Orthorhombic Cu3AuMg6 from first principles

Cu3AuMg6 was modelled from Au2Ag3 (Immm) by replacing 75% of the Au by Cu in an ordered pattern, then replacing Ag by Mg.

Method
Structure relaxed by r2SCAN in the program VASP. Relaxed separately: the machine-learned potential SevenNet-l3i5.

Computing times, on virtual CPUs of a shared Intel Xeon server
Method | k-points | One run
r2SCAN (VASP) | 7×7×7 | 4.5 min on 8 CPUs
SevenNet-l3i5 | n/a | under 1 s on 1 CPU
One run is the wall time to compute the 10-atom cell from scratch, at fixed geometry with those k-points, plus any analysis of its bands, orbitals and charges, which differs between methods.

The cell's proportions changed by 49% as it relaxed. The density of states is a broadened average over interpolated bands, and can be 20% or more from the value at the Fermi level itself.

Structure
data_Cu3AuMg6
_symmetry_space_group_name_H-M 'Amm2'
_symmetry_Int_Tables_number 38
_cell_length_a 4.492
_cell_length_b 4.492
_cell_length_c 16.858
_cell_angle_alpha 90
_cell_angle_beta 90
_cell_angle_gamma 90
loop_
_atom_site_label
_atom_site_fract_x
_atom_site_fract_y
_atom_site_fract_z
Mg1 0 0 0.9976
Mg2 0.5 0 0.4978
Mg3 0.5 0 0.686
Mg4 0 0 0.1859
Mg5 0 0 0.8172
Mg6 0.5 0 0.318
Cu1 0.5 0 0.905
Cu2 0 0 0.4078
Cu3 0 0 0.5912
Au1 0.5 0 0.0936

Stability
At 0 K, SevenNet-l3i5 finds no imaginary vibration in a supercell of 80 atoms.

Properties
Formation energy (eV/atom): r2SCAN gives −0.182, SevenNet-l3i5 gives −0.183
Volume per atom (Å³): r2SCAN gives 17.01, SevenNet-l3i5 gives 17.47
Bulk modulus (GPa): SevenNet-l3i5 gives 56
Density of states at E_F (states/eV per atom): r2SCAN gives 0.27

It has no band gap in r2SCAN.